Relaxed structures: Nb2O5

Biaxial strain was applied to Nb2O5 in the (001) plane. Positive strain is tensile. The atoms and the rest of the lattice relaxed, so that the only stress is the imposed one.

Nb2O5 (C2/m), +2% biaxial strain in the (001) plane, other dimensions held, relaxed in PBEsol (doubtful: the result may have an error that comes from the set-up or the analysis):
{"group": "C2/m", "cell": {"a": 29.243, "b": 3.874, "c": 17.771, "beta": 125.62}, "sites": [["Nb", "4i", 0.0201, 0, 0.3693], ["Nb", "4i", 0.061, 0, 0.0979], ["Nb", "4i", 0.0786, 0, 0.9051], ["Nb", "4i", 0.1117, 0, 0.6327], ["Nb", "4i", 0.1542, 0, 0.3687], ["Nb", "4i", 0.1576, 0.5, 0.0996], ["Nb", "4i", 0.2097, 0, 0.9035], ["Nb", "4i", 0.2474, 0, 0.6316], ["O", "4i", 0.0137, 0, 0.9391], ["O", "4i", 0.0187, 0.5, 0.3545], ["O", "4i", 0.0279, 0, 0.7843], ["O", "4i", 0.0501, 0, 0.6419], ["O", "4i", 0.068, 0, 0.4995], ["O", "4i", 0.0749, 0.5, 0.0871], ["O", "4i", 0.0894, 0.5, 0.9437], ["O", "4i", 0.0908, 0, 0.3635], ["O", "4i", 0.1036, 0, 0.2215], ["O", "4i", 0.1212, 0.5, 0.6428], ["O", "4i", 0.1299, 0, 0.0718], ["O", "4i", 0.1465, 0, 0.9146], ["O", "4i", 0.1687, 0, 0.7807], ["O", "4i", 0.1689, 0.5, 0.3601], ["O", "4i", 0.1887, 0, 0.6383], ["O", "4i", 0.1951, 0.5, 0.2228], ["O", "4i", 0.2066, 0, 0.4999], ["O", "4i", 0.2145, 0.5, 0.0866], ["O", "4i", 0.2264, 0.5, 0.9381], ["O", "4i", 0.2307, 0, 0.3594]]}

Nb2O5 (C2/m), +2% biaxial strain in the (001) plane, other dimensions held, relaxed in r2SCAN (doubtful: the result may have an error that comes from the set-up or the analysis):
{"group": "C2/m", "cell": {"a": 29.329, "b": 3.876, "c": 17.831, "beta": 125.61}, "sites": [["Nb", "4i", 0.0206, 0, 0.3703], ["Nb", "4i", 0.061, 0, 0.0989], ["Nb", "4i", 0.0783, 0, 0.9043], ["Nb", "4i", 0.1113, 0, 0.6329], ["Nb", "4i", 0.1541, 0, 0.3695], ["Nb", "4i", 0.1581, 0.5, 0.1002], ["Nb", "4i", 0.2092, 0, 0.903], ["Nb", "4i", 0.247, 0, 0.6316], ["O", "4i", 0.0135, 0, 0.9388], ["O", "4i", 0.0189, 0.5, 0.3552], ["O", "4i", 0.0278, 0, 0.7843], ["O", "4i", 0.05, 0, 0.642], ["O", "4i", 0.0675, 0, 0.4997], ["O", "4i", 0.0749, 0.5, 0.0876], ["O", "4i", 0.0895, 0.5, 0.9434], ["O", "4i", 0.091, 0, 0.3647], ["O", "4i", 0.1033, 0, 0.2219], ["O", "4i", 0.121, 0.5, 0.6426], ["O", "4i", 0.1302, 0, 0.0722], ["O", "4i", 0.1462, 0, 0.9139], ["O", "4i", 0.1687, 0, 0.7807], ["O", "4i", 0.1687, 0.5, 0.3604], ["O", "4i", 0.1885, 0, 0.6379], ["O", "4i", 0.1952, 0.5, 0.2228], ["O", "4i", 0.2066, 0, 0.5], ["O", "4i", 0.2146, 0.5, 0.0868], ["O", "4i", 0.2263, 0.5, 0.938], ["O", "4i", 0.231, 0, 0.3597]]}

Nb2O5 (C2/m), +2% biaxial strain in the (001) plane, other dimensions held, relaxed in HISS (doubtful: the result may have an error that comes from the set-up or the analysis):
{"group": "C2/m", "cell": {"a": 29.094, "b": 3.852, "c": 17.688, "beta": 125.61}, "sites": [["Nb", "4i", 0.022, 0, 0.3716], ["Nb", "4i", 0.0613, 0, 0.0991], ["Nb", "4i", 0.0781, 0, 0.9042], ["Nb", "4i", 0.1108, 0, 0.634], ["Nb", "4i", 0.1547, 0, 0.3702], ["Nb", "4i", 0.1582, 0.5, 0.1001], ["Nb", "4i", 0.2091, 0, 0.9033], ["Nb", "4i", 0.2471, 0, 0.6321], ["O", "4i", 0.0136, 0, 0.9393], ["O", "4i", 0.0194, 0.5, 0.3561], ["O", "4i", 0.028, 0, 0.785], ["O", "4i", 0.0497, 0, 0.6414], ["O", "4i", 0.0678, 0, 0.4998], ["O", "4i", 0.0753, 0.5, 0.0881], ["O", "4i", 0.0898, 0.5, 0.944], ["O", "4i", 0.0913, 0, 0.3642], ["O", "4i", 0.103, 0, 0.2211], ["O", "4i", 0.1205, 0.5, 0.6426], ["O", "4i", 0.1302, 0, 0.0725], ["O", "4i", 0.1461, 0, 0.914], ["O", "4i", 0.1687, 0, 0.7816], ["O", "4i", 0.1689, 0.5, 0.3605], ["O", "4i", 0.1891, 0, 0.6384], ["O", "4i", 0.1952, 0.5, 0.2223], ["O", "4i", 0.2062, 0, 0.4999], ["O", "4i", 0.2147, 0.5, 0.0874], ["O", "4i", 0.2263, 0.5, 0.9385], ["O", "4i", 0.2309, 0, 0.36]]}
